Relaxed structures: YVO4

In YVO4, one V atom in 4 was replaced by Ag or Pb. All runs used one cell of 24 atoms, in which the atoms and the lattice relaxed.

YVO4 (C2/c), relaxed in r2SCAN (VASP):
{"group": "C2/c", "cell": {"a": 7.119, "b": 11.2, "c": 5.034, "beta": 134.99}, "sites": [["O", "8f", 0.1453, 0.2057, 0.1416], ["O", "8f", 0.2464, 0.4557, 0.351], ["V", "4e", 0, 0.125, 0.25], ["Y", "4e", 0, 0.375, 0.75]]}

YVO4 (started in C2/c), relaxed in PBEsol (VASP) (doubtful: it relaxed to a cell whose proportions differ from the given one's by over 8%):
{"group": "I4_1/a", "origin": 2, "cell": {"a": 5.009, "c": 11.126}, "sites": [["O", "16f", 0.1461, 0.0047, 0.2938], ["V", "4b", 0, 0.25, 0.625], ["Y", "4a", 0, 0.25, 0.125]]}

Ag substituting for V in YVO4 (C2/c), 1 in 4, relaxed in r2SCAN (VASP):
24
Lattice="-2.549 -2.7339 -5.5121 2.549 2.7339 -5.5121 4.7217 -5.0897 0" pbc="T T T"
O 1.162 -1.818 -10.228
O 3.563 -3.267 -10.123
Y 4.816 -2.45 -8.264
V 2.267 -5.184 -8.145
Ag 2.455 0.095 -7.781
O 1.63 -1.657 -7.479
O 3.185 -3.953 -7.276
O 5.733 -3.92 -6.505
O 3.898 -0.981 -6.505
O 0.628 -3.924 -6.405
O -0.816 -1.355 -6.405
V 4.668 -5.122 -5.628
Y -2.468 -2.708 -5.485
Y 2.28 -2.571 -5.485
O 1.199 -0.727 -4.716
O 3.52 -4.367 -4.611
O 5.969 -3.184 -3.663
O 3.663 -1.717 -3.663
O 1.169 -3.37 -3.603
O -1.357 -1.908 -3.603
Y 2.455 0.095 -2.873
O 0.731 -0.888 -1.967
O 3.897 -3.682 -1.764
V 2.415 -2.512 -0.116

Ag substituting for V in YVO4 (C2/c), 1 in 4, relaxed in PBEsol (VASP):
24
Lattice="-2.5445 -2.7369 -5.459 2.5445 2.7369 -5.459 4.6663 -5.0515 0" pbc="T T T"
O 1.156 -1.811 -10.134
O 3.522 -3.243 -10.016
Y 4.772 -2.42 -8.186
V 2.227 -5.157 -8.032
Ag 2.439 0.106 -7.702
O 1.602 -1.639 -7.407
O 3.181 -3.925 -7.181
O 0.635 -3.897 -6.36
O 5.704 -3.881 -6.449
O -0.847 -1.365 -6.36
O 3.84 -0.959 -6.449
V 4.594 -5.085 -5.602
Y -2.462 -2.716 -5.425
Y 2.251 -2.546 -5.425
O 1.177 -0.714 -4.675
O 3.477 -4.334 -4.557
O 1.154 -3.355 -3.578
O 5.907 -3.146 -3.62
O -1.366 -1.907 -3.578
O 3.637 -1.694 -3.62
Y 2.439 0.106 -2.849
O 0.731 -0.887 -1.948
O 3.818 -3.653 -1.722
V 2.405 -2.492 -0.143

Pb substituting for V in YVO4 (C2/c), 1 in 4, spin-polarized, relaxed in r2SCAN (VASP):
24
Lattice="-2.5794 -2.589 -5.595 2.5794 2.589 -5.595 5.1214 -5.1406 0" pbc="T T T"
O 3.765 -3.344 -10.311
O 1.308 -1.754 -10.234
V 2.551 -5.15 -8.388
Y -0.009 -2.58 -8.389
O 3.322 -3.864 -7.494
O 1.684 -1.542 -7.363
O 0.753 -3.927 -6.516
O 5.952 -3.913 -6.529
O -0.772 -1.233 -6.516
O 4.309 -1.209 -6.529
Y 2.51 -7.676 -5.582
Y 2.593 -2.624 -5.582
V 0.033 -0.016 -5.6
V 5.107 0.035 -5.6
O 3.917 -4.367 -4.716
O 1.253 -0.816 -4.639
O 1.537 -3.454 -3.797
O -1.556 -1.705 -3.797
O 6.38 -3.323 -3.71
O 3.881 -1.799 -3.71
Y 2.551 -5.15 -2.812
Pb -0.009 -2.58 -2.797
O 4.36 -3.847 -1.899
O 0.877 -1.028 -1.768

Pb substituting for V in YVO4 (C2/c), 1 in 4, spin-polarized, relaxed in PBEsol (VASP) (doubtful: it relaxed to a cell whose proportions differ from the given one's by over 8%):
24
Lattice="-2.563 -2.5706 -5.5632 2.563 2.5706 -5.5632 5.1026 -5.1177 0" pbc="T T T"
O 3.749 -3.327 -10.239
O 1.296 -1.743 -10.171
V 2.545 -5.124 -8.343
Y -0.006 -2.565 -8.337
Pb 2.557 0.006 -8.33
O 3.319 -3.848 -7.448
O 1.671 -1.539 -7.312
O 0.767 -3.895 -6.483
O 5.927 -3.893 -6.498
O -0.779 -1.234 -6.483
O 4.29 -1.213 -6.498
Y 2.505 -7.639 -5.56
Y 2.586 -2.608 -5.56
V 0.034 -0.026 -5.569
V 5.081 0.037 -5.569
O 3.904 -4.35 -4.676
O 1.255 -0.816 -4.608
O 1.535 -3.444 -3.789
O -1.547 -1.685 -3.789
O 6.362 -3.315 -3.696
O 3.855 -1.791 -3.696
Y 2.545 -5.124 -2.792
O 4.335 -3.829 -1.885
O 0.881 -1.019 -1.749
